Relaxed structures: AlB7N8

In AlB7N8, every N atom was replaced by P or As. Each began in the structure of AlB7N8, and the atoms and the lattice relaxed within its symmetry.

AlB7N8 (Fmm2), unstable to distortion according to a learned potential, relaxed in r2SCAN+D3(BJ) (VASP):
{"group": "Fmm2", "cell": {"a": 5.172, "b": 12.914, "c": 8.958}, "sites": [["Al", "4a", 0, 0, 0.5831], ["B", "4a", 0, 0, 0.0856], ["B", "8b", 0.25, 0.25, 0.4998], ["B", "8c", 0, 0.2499, 0.7507], ["B", "8d", 0.2462, 0, 0.3318], ["N", "4a", 0, 0, 0.3989], ["N", "4a", 0, 0, 0.9164], ["N", "8b", 0.25, 0.25, 0.3336], ["N", "8c", 0, 0.2476, 0.5835], ["N", "8d", 0.2236, 0, 0.1752]]}

AlB7N8 (Fmm2), unstable to distortion according to a learned potential, relaxed in PBE+D3(BJ) (VASP):
{"group": "Fmm2", "cell": {"a": 5.188, "b": 12.942, "c": 8.985}, "sites": [["Al", "4a", 0, 0, 0.5831], ["B", "4a", 0, 0, 0.0853], ["B", "8b", 0.25, 0.25, 0.4999], ["B", "8c", 0, 0.2499, 0.7507], ["B", "8d", 0.2466, 0, 0.3319], ["N", "4a", 0, 0, 0.3985], ["N", "4a", 0, 0, 0.9164], ["N", "8b", 0.25, 0.25, 0.3336], ["N", "8c", 0, 0.2477, 0.5836], ["N", "8d", 0.2231, 0, 0.1754]]}

AlB7P8 (Fmm2), unstable to distortion according to a learned potential, relaxed in PBE+D3(BJ) (VASP):
{"group": "Fmm2", "cell": {"a": 6.592, "b": 13.688, "c": 11.417}, "sites": [["Al", "4a", 0, 0, 0.5829], ["B", "4a", 0, 0, 0.082], ["B", "8b", 0.25, 0.25, 0.0001], ["B", "8c", 0, 0.2498, 0.7507], ["B", "8d", 0.2488, 0, 0.8333], ["P", "4a", 0, 0, 0.3986], ["P", "4a", 0, 0, 0.9163], ["P", "8b", 0.25, 0.25, 0.3338], ["P", "8c", 0, 0.2446, 0.5837], ["P", "8d", 0.2233, 0, 0.1751]]}

AlB7As8 (Fmm2), unstable to distortion according to a learned potential, relaxed in PBE+D3(BJ) (VASP):
{"group": "Fmm2", "cell": {"a": 6.94, "b": 14.083, "c": 12.021}, "sites": [["Al", "4a", 0, 0, 0.5832], ["As", "4a", 0, 0, 0.4008], ["As", "4a", 0, 0, 0.9166], ["As", "8b", 0.25, 0.25, 0.3336], ["As", "8c", 0, 0.2427, 0.5834], ["As", "8d", 0.2261, 0, 0.1744], ["B", "4a", 0, 0, 0.0827], ["B", "8b", 0.25, 0.25, 0.4998], ["B", "8c", 0, 0.2499, 0.2504], ["B", "8d", 0.2494, 0, 0.8335]]}
